Relaxed structures: Sc2InGaN4

Biaxial strain was applied to Sc2InGaN4 in the (001) plane. Positive strain is tensile. Indices refer to the conventional cell of the ordered crystal (P2/m). The atoms and the rest of the lattice relaxed, so that the only stress is the imposed one.

Sc2InGaN4 (P2/m), +0.8% biaxial strain in the (001) plane, relaxed in r2SCAN (VASP):
{"group": "P2/m", "cell": {"a": 5.46, "b": 3.227, "c": 5.526, "beta": 109.99}, "sites": [["Ga", "1f", 0, 0.5, 0.5], ["In", "1a", 0, 0, 0], ["N", "2m", 0.2481, 0, 0.7411], ["N", "2n", 0.2531, 0.5, 0.2604], ["Sc", "1e", 0.5, 0.5, 0], ["Sc", "1g", 0.5, 0, 0.5]]}

Sc2InGaN4 (P2/m), +0.8% biaxial strain in the (001) plane, relaxed in PBEsol (Quantum ESPRESSO):
{"group": "P2/m", "cell": {"a": 5.413, "b": 3.211, "c": 5.497, "beta": 110.07}, "sites": [["Ga", "1f", 0, 0.5, 0.5], ["In", "1a", 0, 0, 0], ["N", "2m", 0.25, 0, 0.7418], ["N", "2n", 0.2548, 0.5, 0.2608], ["Sc", "1e", 0.5, 0.5, 0], ["Sc", "1g", 0.5, 0, 0.5]]}

Sc2InGaN4 (P2/m), +1.6% biaxial strain in the (001) plane, relaxed in r2SCAN (VASP):
{"group": "P2/m", "cell": {"a": 5.503, "b": 3.253, "c": 5.515, "beta": 110.22}, "sites": [["Ga", "1f", 0, 0.5, 0.5], ["In", "1a", 0, 0, 0], ["N", "2m", 0.2482, 0, 0.7411], ["N", "2n", 0.2533, 0.5, 0.26], ["Sc", "1e", 0.5, 0.5, 0], ["Sc", "1g", 0.5, 0, 0.5]]}

Sc2InGaN4 (P2/m), +1.6% biaxial strain in the (001) plane, relaxed in PBEsol (Quantum ESPRESSO):
{"group": "P2/m", "cell": {"a": 5.456, "b": 3.236, "c": 5.485, "beta": 110.32}, "sites": [["Ga", "1f", 0, 0.5, 0.5], ["In", "1a", 0, 0, 0], ["N", "2m", 0.2501, 0, 0.7417], ["N", "2n", 0.255, 0.5, 0.2603], ["Sc", "1e", 0.5, 0.5, 0], ["Sc", "1g", 0.5, 0, 0.5]]}

Sc2InGaN4 (P2/m), +2.4% biaxial strain in the (001) plane, relaxed in r2SCAN (VASP):
{"group": "P2/m", "cell": {"a": 5.504, "b": 3.278, "c": 5.546, "beta": 110.46}, "sites": [["Ga", "1e", 0.5, 0.5, 0], ["In", "1a", 0, 0, 0], ["N", "2m", 0.259, 0, 0.7517], ["N", "2n", 0.2596, 0.5, 0.2535], ["Sc", "1f", 0, 0.5, 0.5], ["Sc", "1g", 0.5, 0, 0.5]]}

Sc2InGaN4 (P2/m), +2.4% biaxial strain in the (001) plane, relaxed in PBEsol (Quantum ESPRESSO):
{"group": "P2/m", "cell": {"a": 5.473, "b": 3.262, "c": 5.499, "beta": 110.57}, "sites": [["Ga", "1e", 0.5, 0.5, 0], ["In", "1a", 0, 0, 0], ["N", "2m", 0.2585, 0, 0.7498], ["N", "2n", 0.2598, 0.5, 0.2553], ["Sc", "1f", 0, 0.5, 0.5], ["Sc", "1g", 0.5, 0, 0.5]]}

Sc2InGaN4 (P2/m), +2.4% biaxial strain in the (001) plane, other dimensions held, relaxed in r2SCAN (VASP):
{"group": "P2/m", "cell": {"a": 5.546, "b": 3.278, "c": 5.553, "beta": 110.18}, "sites": [["Ga", "1f", 0, 0.5, 0.5], ["In", "1a", 0, 0, 0], ["N", "2m", 0.2487, 0, 0.7415], ["N", "2n", 0.2535, 0.5, 0.2599], ["Sc", "1e", 0.5, 0.5, 0], ["Sc", "1g", 0.5, 0, 0.5]]}

Sc2InGaN4 (P2/m), +2.4% biaxial strain in the (001) plane, other dimensions held, relaxed in PBEsol (Quantum ESPRESSO):
{"group": "P2/m", "cell": {"a": 5.499, "b": 3.262, "c": 5.525, "beta": 110.24}, "sites": [["Ga", "1f", 0, 0.5, 0.5], ["In", "1a", 0, 0, 0], ["N", "2m", 0.2506, 0, 0.7422], ["N", "2n", 0.2551, 0.5, 0.2603], ["Sc", "1e", 0.5, 0.5, 0], ["Sc", "1g", 0.5, 0, 0.5]]}
